Computed properties of Ti4V5 (I4/mmm)

This crystal was derived from Ta4Nb5 (I4/mmm) by replacing Nb by V, then replacing Ta by Ti.

Our DFT code relaxed the cell in r2SCAN, with our DFT code's soft PAW datasets, plane waves to 500 eV, Gaussian smearing of 0.1 eV. A copy was also relaxed with PBEsol (our DFT code) and the machine-learned potential PET-OMat-S.

Computing times, on virtual CPUs of a shared AMD EPYC server
Method | k-points | One run
r2SCAN (our DFT code) | 10×10×10 | 76 s on 1 CPU
r2SCAN (VASP) | 10×10×10 | not given
PBEsol (our DFT code) | 10×10×10 | 57 s on 1 CPU
r2SCAN+D3(BJ) (our DFT code) | 10×10×10 | 63 s on 1 CPU
PET-OMat-S | n/a | under 1 s on 1 CPU
One run is the wall time to compute the 9-atom cell from scratch, at fixed geometry with those k-points, plus any analysis of its bands, orbitals and charges, which differs between methods.

The density of states is a broadened average over interpolated bands, and can be 20% or more from the value at the Fermi level itself.

Property | Method and value
Formation energy (eV/atom) | r2SCAN gives 0.095, PBEsol gives 0.076, PET-OMat-S gives 0.071
Volume per atom (Å³) | r2SCAN gives 14.96, PBEsol gives 14.50, PET-OMat-S gives 15.10
Density of states at E_F (states/eV per atom) | r2SCAN gives 1.84, PBEsol gives 1.86

It has no band gap in r2SCAN, and the states at the Fermi level are mainly V d and Ti d.

At 0 K, PET-OMat-S finds almost no stiffness against one strain. In r2SCAN it is unstable against its elements.

The crystal is tetragonal (I4/mmm). Its primitive cell in JSON:
{"lattice_angstrom": [[0.0, 0.0, -3.0481], [4.7001, -4.7001, -1.5241], [-4.7001, -4.7001, 1.5241]], "species": ["V", "V", "V", "V", "V", "Ti", "Ti", "Ti", "Ti"], "fractional": [[0.0, 0.0, 0.0], [0.6514, 0.3486, 0.6514], [0.3486, 0.6514, 0.3486], [0.0, 0.6514, 0.6514], [0.0, 0.3486, 0.3486], [0.662, 0.0, 0.3239], [0.338, 0.0, 0.6761], [0.338, 0.3239, 0.0], [0.662, 0.6761, 0.0]]}